Relaxed structures: In2AsSb

In In2AsSb, one Sb atom in 7 was replaced by Si, Ge or Te. All runs used one cell of 28 atoms, in which the atoms and the lattice relaxed.

Si substituting for Sb in In2AsSb (R3m), 1 in 7, relaxed in PBEsol (VASP):
{"group": "R3", "cell": {"a": 11.68, "c": 21.879}, "sites": [["As", "3a", 0, 0, 0.8399], ["As", "9b", 0.0464, 0.8093, 0.5045], ["As", "9b", 0.1447, 0.432, 0.8403], ["In", "3a", 0, 0, 0.2191], ["In", "3a", 0, 0, 0.7201], ["In", "9b", 0.0429, 0.8241, 0.3841], ["In", "9b", 0.0486, 0.8088, 0.8755], ["In", "9b", 0.1422, 0.4296, 0.2098], ["In", "9b", 0.1436, 0.4287, 0.7202], ["Sb", "9b", 0.0487, 0.8068, 0.0046], ["Sb", "9b", 0.1438, 0.4251, 0.3388], ["Si", "3a", 0, 0, 0.3376]]}

Ge substituting for Sb in In2AsSb (R3m), 1 in 7, relaxed in PBEsol (VASP):
{"group": "R3", "cell": {"a": 11.692, "c": 21.918}, "sites": [["As", "3a", 0, 0, 0.5541], ["As", "9b", 0.0466, 0.8092, 0.2193], ["As", "9b", 0.1442, 0.4312, 0.5542], ["Ge", "3a", 0, 0, 0.0514], ["In", "3a", 0, 0, 0.4344], ["In", "3a", 0, 0, 0.9316], ["In", "9b", 0.0435, 0.8221, 0.099], ["In", "9b", 0.0487, 0.8091, 0.59], ["In", "9b", 0.1423, 0.4294, 0.9241], ["In", "9b", 0.1434, 0.4284, 0.4343], ["Sb", "9b", 0.0487, 0.8073, 0.7189], ["Sb", "9b", 0.1438, 0.4255, 0.0529]]}

Te substituting for Sb in In2AsSb (R3m), 1 in 7, relaxed in PBEsol (VASP):
{"group": "R3", "cell": {"a": 11.858, "c": 21.888}, "sites": [["As", "3a", 0, 0, 0.8399], ["As", "9b", 0.0476, 0.8109, 0.5075], ["As", "9b", 0.1425, 0.4267, 0.8409], ["In", "3a", 0, 0, 0.2036], ["In", "3a", 0, 0, 0.7194], ["In", "9b", 0.0457, 0.809, 0.875], ["In", "9b", 0.0491, 0.8028, 0.3876], ["In", "9b", 0.1426, 0.4277, 0.2086], ["In", "9b", 0.1447, 0.4281, 0.7202], ["Sb", "9b", 0.0498, 0.8123, 0.0047], ["Sb", "9b", 0.1416, 0.4289, 0.3382], ["Te", "3a", 0, 0, 0.3388]]}
